Cubic CaZnAgIn from first principles

CaZnAgIn was built from CaAuAgIn (F-43m) by replacing Au by Zn.

Our DFT code relaxed the cell in r2SCAN, with our DFT code's soft PAW datasets, plane waves to 500 eV, Gaussian smearing of 0.1 eV. A copy was also relaxed with the hybrid HSE06 (our DFT code), PBEsol (our DFT code) and the machine-learned potential PET-OMAD-S.

Computing times, on virtual CPUs of a shared Intel Xeon server
Method | k-points | One run
r2SCAN (our DFT code) | 9×9×9 | 50 s on 1 CPU
r2SCAN (GPAW) | 9×9×9 | not given
PBEsol (our DFT code) | 9×9×9 | 31 s on 1 CPU
MS1 (VASP) | 9×9×9 | not given
r2SCAN+SOC (our DFT code) | 9×9×9 | 65 s on 1 CPU
HSE06 (our DFT code) | 7×7×7 | 95 s on 2 CPUs
PET-OMAD-S | n/a | under 1 s on 1 CPU
One run is the wall time to compute the 4-atom cell from scratch, at fixed geometry with those k-points, plus any analysis of its bands, orbitals and charges, which differs between methods.

A machine-learned potential finds that this structure, once disturbed, distorts and gains at least 16 meV per atom. The Fermi velocity is from interpolated bands, which at times puts it 10 to 20% too low. HSE06 tends to make a metal's bands too wide and its moments too large, so a GGA is often nearer to measurement. The density of states is a broadened average over interpolated bands, and can be 20% or more from the value at the Fermi level itself.

The crystal is cubic (F-43m). Its primitive cell in POSCAR format:
CaZnAgIn
1.0
0 3.4688 3.4688
3.4688 0 3.4688
3.4688 3.4688 0
Ca Ag In Zn
1 1 1 1
Direct
0 0 0
0.75 0.75 0.75
0.5 0.5 0.5
0.25 0.25 0.25

Formation energy (eV/atom): r2SCAN gives −0.293, HSE06 gives −0.281, PBEsol gives −0.283, PET-OMAD-S gives −0.289
Volume per atom (Å³): r2SCAN gives 20.87, HSE06 gives 21.36, PBEsol gives 20.25, PET-OMAD-S gives 20.19
Bulk modulus (GPa): HSE06 gives 52, PBEsol gives 59, PET-OMAD-S gives 55
Density of states at E_F (states/eV per atom): r2SCAN gives 0.30, HSE06 gives 0.25, PBEsol gives 0.33
Shear modulus (GPa): HSE06 gives 22, PBEsol gives 23, PET-OMAD-S gives 21
Debye temperature from elasticity (K): HSE06 gives 225, PBEsol gives 228, PET-OMAD-S gives 215
Highest phonon at Γ (cm⁻¹): HSE06 gives 202, PBEsol gives 207, PET-OMAD-S gives 210
Mean Fermi velocity (10⁵ m/s): r2SCAN gives 9.4, HSE06 gives 10.8, PBEsol gives 8.9

It has no band gap in r2SCAN. It has none in HSE06 either.

At 0 K, PBEsol finds no imaginary vibration at the zone centre.